Nb6PdGa (Pm-3)

The starting structure is a calculated one, made by putting other elements into a structure from the Materials Project or the Crystallography Open Database and relaxing it with the learned potential PET-OMat.

We optimised the atoms and lattice with plane-wave r2SCAN in our DFT code, keeping the symmetry. For comparison we relaxed it with the hybrid HSE06 (our DFT code), PBEsol (our DFT code) and the machine-learned potential PET-OMat-S.

Computing times, on virtual CPUs of a shared Intel Xeon server
Method | k-points | One run
r2SCAN (our DFT code) | 8×8×8 | 82 s on 1 CPU
r2SCAN (VASP) | 8×8×8 | not given
PBEsol (our DFT code) | 8×8×8 | 60 s on 1 CPU
r2SCAN (our DFT code, second run) | 8×8×8 | 64 s on 1 CPU
HSE03 (our DFT code) | 7×7×7 | 70 s on 8 CPUs
HSE06 (our DFT code) | 7×7×7 | 63 s on 8 CPUs
PET-OMat-S | n/a | under 1 s on 1 CPU
One run is the wall time to compute the 8-atom cell from scratch, at fixed geometry with those k-points, plus any analysis of its bands, orbitals and charges, which differs between methods.

HSE06 tends to make a metal's bands too wide and its moments too large, so a GGA is often nearer to measurement. The density of states is a broadened average over interpolated bands, and can be 20% or more from the value at the Fermi level itself.

Formation energy (eV/atom): r2SCAN gives −0.199, HSE06 gives −0.210, PBEsol gives −0.194, PET-OMat-S gives −0.167
Volume per atom (Å³): r2SCAN gives 17.24, HSE06 gives 17.10, PBEsol gives 16.83, PET-OMat-S gives 17.56
Bulk modulus (GPa): PBEsol gives 189, PET-OMat-S gives 155
Density of states at E_F (states/eV per atom): r2SCAN gives 1.46, HSE06 gives 1.25, PBEsol gives 1.50
Shear modulus (GPa): PBEsol gives 69, PET-OMat-S gives 50
Debye temperature from elasticity (K): PBEsol gives 360, PET-OMat-S gives 309

It has no band gap in r2SCAN, and the states at the Fermi level are mainly Nb d. It has none in HSE03 or HSE06 either.

At 0 K, PBEsol finds an imaginary vibration in a supercell of 64 atoms, which may only come from too few k-points.

Cubic, Pm-3 (No. 200), with a = 5.167 Å
Ga 1b (1/2, 1/2, 1/2)
Nb 6f (0, 1/2, 0.247)
Pd 1a (0, 0, 0)